Relaxed structures: LaSn2Sb

In LaSn2Sb, one Sb atom in 8 was replaced by Ge, As or Cd. All runs used one cell of 32 atoms, in which the atoms and the lattice relaxed.

LaSn2Sb (P4/mmm), relaxed in PBEsol:
{"group": "P4/mmm", "cell": {"a": 4.659, "c": 4.924}, "sites": [["La", "1a", 0, 0, 0], ["Sb", "1c", 0.5, 0.5, 0], ["Sn", "2e", 0, 0.5, 0.5]]}

LaSn2Sb (P4/mmm), relaxed in r2SCAN+D3(BJ):
{"group": "P4/mmm", "cell": {"a": 4.666, "c": 5.032}, "sites": [["La", "1a", 0, 0, 0], ["Sb", "1c", 0.5, 0.5, 0], ["Sn", "2e", 0, 0.5, 0.5]]}

LaSn2Sb (P4/mmm), relaxed in HSE06:
{"group": "P4/mmm", "cell": {"a": 4.654, "c": 5.12}, "sites": [["La", "1a", 0, 0, 0], ["Sb", "1c", 0.5, 0.5, 0], ["Sn", "2e", 0, 0.5, 0.5]]}

LaSn2Sb (P4/mmm), relaxed in HISS:
{"group": "P4/mmm", "cell": {"a": 4.641, "c": 5.143}, "sites": [["La", "1a", 0, 0, 0], ["Sb", "1c", 0.5, 0.5, 0], ["Sn", "2e", 0, 0.5, 0.5]]}

Ge substituting for Sb in LaSn2Sb (P4/mmm), 1 in 8, relaxed in r2SCAN:
{"group": "I4/mmm", "cell": {"a": 13.258, "c": 10.086}, "sites": [["Ge", "2a", 0, 0, 0], ["La", "8i", 0, 0.2479, 0], ["La", "8j", 0, 0.2488, 0.5], ["Sb", "2b", 0, 0, 0.5], ["Sb", "4c", 0, 0.5, 0], ["Sb", "8h", 0.2499, 0.2499, 0], ["Sn", "16k", 0.1259, 0.3741, 0.25], ["Sn", "16m", 0.1217, 0.1217, 0.2456]]}

Ge substituting for Sb in LaSn2Sb (P4/mmm), 1 in 8, relaxed in PBEsol:
{"group": "I4/mmm", "cell": {"a": 13.164, "c": 9.77}, "sites": [["Ge", "2a", 0, 0, 0], ["La", "8i", 0, 0.2481, 0], ["La", "8j", 0, 0.2491, 0.5], ["Sb", "2b", 0, 0, 0.5], ["Sb", "4c", 0, 0.5, 0], ["Sb", "8h", 0.2498, 0.2498, 0.5], ["Sn", "16k", 0.1258, 0.3742, 0.25], ["Sn", "16m", 0.122, 0.122, 0.2463]]}

Ge substituting for Sb in LaSn2Sb (P4/mmm), 1 in 8, relaxed in r2SCAN+D3(BJ):
{"group": "I4/mmm", "cell": {"a": 13.191, "c": 9.97}, "sites": [["Ge", "2a", 0, 0, 0], ["La", "8i", 0, 0.2478, 0], ["La", "8j", 0, 0.2489, 0.5], ["Sb", "2b", 0, 0, 0.5], ["Sb", "4c", 0, 0.5, 0], ["Sb", "8h", 0.25, 0.25, 0], ["Sn", "16k", 0.1259, 0.3741, 0.25], ["Sn", "16m", 0.1219, 0.1219, 0.2459]]}

Ge substituting for Sb in LaSn2Sb (P4/mmm), 1 in 8, relaxed in HSE06:
{"group": "I4/mmm", "cell": {"a": 13.198, "c": 10.066}, "sites": [["Ge", "2a", 0, 0, 0], ["La", "8i", 0, 0.2481, 0], ["La", "8j", 0, 0.2486, 0.5], ["Sb", "2b", 0, 0, 0.5], ["Sb", "4c", 0, 0.5, 0], ["Sb", "8h", 0.2499, 0.2499, 0], ["Sn", "16k", 0.1259, 0.3741, 0.25], ["Sn", "16m", 0.122, 0.122, 0.2456]]}

Ge substituting for Sb in LaSn2Sb (P4/mmm), 1 in 8, relaxed in HISS:
{"group": "I4/mmm", "cell": {"a": 13.146, "c": 10.133}, "sites": [["Ge", "2a", 0, 0, 0], ["La", "8i", 0, 0.248, 0], ["La", "8j", 0, 0.2484, 0.5], ["Sb", "2b", 0, 0, 0.5], ["Sb", "4c", 0, 0.5, 0], ["Sb", "8h", 0.2498, 0.2498, 0], ["Sn", "16k", 0.1259, 0.3741, 0.25], ["Sn", "16m", 0.1218, 0.1218, 0.2454]]}

As substituting for Sb in LaSn2Sb (P4/mmm), 1 in 8, relaxed in r2SCAN:
{"group": "I4/mmm", "cell": {"a": 13.155, "c": 10.282}, "sites": [["As", "2a", 0, 0, 0], ["La", "8i", 0, 0.2393, 0], ["La", "8j", 0, 0.2503, 0.5], ["Sb", "2b", 0, 0, 0.5], ["Sb", "4c", 0, 0.5, 0], ["Sb", "8h", 0.2496, 0.2496, 0], ["Sn", "16k", 0.1247, 0.3753, 0.25], ["Sn", "16m", 0.1238, 0.1238, 0.2523]]}

As substituting for Sb in LaSn2Sb (P4/mmm), 1 in 8, relaxed in PBEsol:
{"group": "I4/mmm", "cell": {"a": 13.063, "c": 9.943}, "sites": [["As", "2a", 0, 0, 0], ["La", "8i", 0, 0.2414, 0], ["La", "8j", 0, 0.2501, 0.5], ["Sb", "2b", 0, 0, 0.5], ["Sb", "4c", 0, 0.5, 0], ["Sb", "8h", 0.2498, 0.2498, 0], ["Sn", "16k", 0.1251, 0.3749, 0.25], ["Sn", "16m", 0.1236, 0.1236, 0.2512]]}

As substituting for Sb in LaSn2Sb (P4/mmm), 1 in 8, relaxed in r2SCAN+D3(BJ):
{"group": "I4/mmm", "cell": {"a": 13.092, "c": 10.154}, "sites": [["As", "2a", 0, 0, 0], ["La", "8i", 0, 0.2401, 0], ["La", "8j", 0, 0.2504, 0.5], ["Sb", "2b", 0, 0, 0.5], ["Sb", "4c", 0, 0.5, 0], ["Sb", "8h", 0.2497, 0.2497, 0], ["Sn", "16k", 0.1248, 0.3752, 0.25], ["Sn", "16m", 0.1237, 0.1237, 0.252]]}

As substituting for Sb in LaSn2Sb (P4/mmm), 1 in 8, relaxed in HSE06:
{"group": "I4/mmm", "cell": {"a": 13.089, "c": 10.275}, "sites": [["As", "2a", 0, 0, 0], ["La", "8i", 0, 0.2391, 0], ["La", "8j", 0, 0.2501, 0.5], ["Sb", "2b", 0, 0, 0.5], ["Sb", "4c", 0, 0.5, 0], ["Sb", "8h", 0.2496, 0.2496, 0], ["Sn", "16k", 0.1247, 0.3753, 0.25], ["Sn", "16m", 0.1239, 0.1239, 0.2522]]}

As substituting for Sb in LaSn2Sb (P4/mmm), 1 in 8, relaxed in HISS:
{"group": "I4/mmm", "cell": {"a": 13.056, "c": 10.307}, "sites": [["As", "2a", 0, 0, 0], ["La", "8i", 0, 0.239, 0], ["La", "8j", 0, 0.2503, 0.5], ["Sb", "2b", 0, 0, 0.5], ["Sb", "4c", 0, 0.5, 0], ["Sb", "8h", 0.2496, 0.2496, 0], ["Sn", "16k", 0.1245, 0.3755, 0.25], ["Sn", "16m", 0.124, 0.124, 0.2524]]}

Cd substituting for Sb in LaSn2Sb (P4/mmm), 1 in 8, relaxed in r2SCAN:
{"group": "I4/mmm", "cell": {"a": 13.349, "c": 10.002}, "sites": [["Cd", "2a", 0, 0, 0], ["La", "8i", 0, 0.258, 0], ["La", "8j", 0, 0.2506, 0.5], ["Sb", "2b", 0, 0, 0.5], ["Sb", "4c", 0, 0.5, 0], ["Sb", "8h", 0.2492, 0.2492, 0.5], ["Sn", "16k", 0.1275, 0.3725, 0.25], ["Sn", "16m", 0.122, 0.122, 0.2433]]}

Cd substituting for Sb in LaSn2Sb (P4/mmm), 1 in 8, relaxed in PBEsol:
{"group": "I4/mmm", "cell": {"a": 13.204, "c": 9.772}, "sites": [["Cd", "2a", 0, 0, 0], ["La", "8i", 0, 0.2567, 0], ["La", "8j", 0, 0.2504, 0.5], ["Sb", "2b", 0, 0, 0.5], ["Sb", "4c", 0, 0.5, 0], ["Sb", "8h", 0.2492, 0.2492, 0.5], ["Sn", "16k", 0.1266, 0.3734, 0.25], ["Sn", "16m", 0.1226, 0.1226, 0.2443]]}

Cd substituting for Sb in LaSn2Sb (P4/mmm), 1 in 8, relaxed in r2SCAN+D3(BJ):
{"group": "I4/mmm", "cell": {"a": 13.274, "c": 9.9}, "sites": [["Cd", "2a", 0, 0, 0], ["La", "8i", 0, 0.2573, 0], ["La", "8j", 0, 0.2504, 0.5], ["Sb", "2b", 0, 0, 0.5], ["Sb", "4c", 0, 0.5, 0], ["Sb", "8h", 0.2491, 0.2491, 0.5], ["Sn", "16k", 0.1274, 0.3726, 0.25], ["Sn", "16m", 0.1221, 0.1221, 0.2435]]}

Cd substituting for Sb in LaSn2Sb (P4/mmm), 1 in 8, relaxed in HSE06:
{"group": "I4/mmm", "cell": {"a": 13.285, "c": 9.997}, "sites": [["Cd", "2a", 0, 0, 0], ["La", "8i", 0, 0.2588, 0], ["La", "8j", 0, 0.2514, 0.5], ["Sb", "2b", 0, 0, 0.5], ["Sb", "4c", 0, 0.5, 0], ["Sb", "8h", 0.2492, 0.2492, 0.5], ["Sn", "16k", 0.1275, 0.3725, 0.25], ["Sn", "16m", 0.1225, 0.1225, 0.2441]]}

Cd substituting for Sb in LaSn2Sb (P4/mmm), 1 in 8, relaxed in HISS:
{"group": "I4/mmm", "cell": {"a": 13.255, "c": 10.019}, "sites": [["Cd", "2a", 0, 0, 0], ["La", "8i", 0, 0.2589, 0], ["La", "8j", 0, 0.2512, 0.5], ["Sb", "2b", 0, 0, 0.5], ["Sb", "4c", 0, 0.5, 0], ["Sb", "8h", 0.2493, 0.2493, 0.5], ["Sn", "16k", 0.128, 0.372, 0.25], ["Sn", "16m", 0.1223, 0.1223, 0.2437]]}
